Orthorhombic Cd2Sn2SSe2Te from first principles

Cd2Sn2SSe2Te was built from Pb4SSe2Te (Pmmm; itself made from Pb2SSe by substitution) by replacing Pb by Sn, then making a 2 + 2 superlattice of Sn and Cd (001) planes ({100} on the underlying tetragonal axes).

Method
Structure relaxed by r2SCAN in the program VASP. Relaxed separately: PBEsol (VASP) and the machine-learned potential MACE-MPA-0.

Computing times, on virtual CPUs of a shared Intel Xeon server
Method | k-points | One run
r2SCAN (VASP) | 6×4×3 | 3.8 min on 1 CPU
PBEsol (VASP) | 6×4×3 | 89 s on 1 CPU
LAK (VASP) | 6×4×3 | 5.8 min on 1 CPU
HSEsol (VASP) | 3×2×2 | 2.5 min on 2 CPUs
MACE-MPA-0 | n/a | under 1 s on 1 CPU
One run is the wall time to compute the 8-atom cell from scratch, at fixed geometry with those k-points, plus any analysis of its bands, orbitals and charges, which differs between methods.

A machine-learned potential finds that this structure, once disturbed, distorts and gains at least 7 meV per atom. The formation energy's elemental references include the S8 molecule.

Structure
The crystal is orthorhombic (Pmm2). Its primitive cell in JSON:
{"lattice_angstrom": [[4.1849, 0.0, 0.0], [0.0, 5.947, 0.0], [0.0, 0.0, 8.3032]], "species": ["S", "Se", "Se", "Te", "Cd", "Cd", "Sn", "Sn"], "fractional": [[0.0, 0.5, 0.4854], [0.5, 0.0, 0.2437], [0.5, 0.0, 0.7604], [0.0, 0.5, 0.0133], [0.0, 0.0, 0.9967], [0.5, 0.5, 0.2742], [0.0, 0.0, 0.4908], [0.5, 0.5, 0.7355]]}

Stability
At 0 K, local-orbital LDA in the program CP2K finds it unstable, with imaginary vibration at the zone centre (down to 53i cm⁻¹).

Properties
Property | r2SCAN | PBEsol | MACE-MPA-0
Formation energy (eV/atom) | −0.446 | −0.388 | −0.414
Volume per atom (Å³) | 25.83 | 24.87 | 26.34

It has no band gap in r2SCAN.